Relaxed structures: MoO3

The crystal structure of MoO3 was changed from Pnma to P21/m or Cmcm. The composition was held, and the atoms and the lattice relaxed within each structure's symmetry.

MoO3 (Pnma), relaxed in LDA (Quantum ESPRESSO):
{"group": "Pnma", "cell": {"a": 13.653, "b": 3.669, "c": 3.815}, "sites": [["Mo", "4c", 0.1045, 0.25, 0.0633], ["O", "4c", 0.0662, 0.75, 0.9982], ["O", "4c", 0.0872, 0.25, 0.5208], ["O", "4c", 0.2263, 0.25, 0.0279]]}
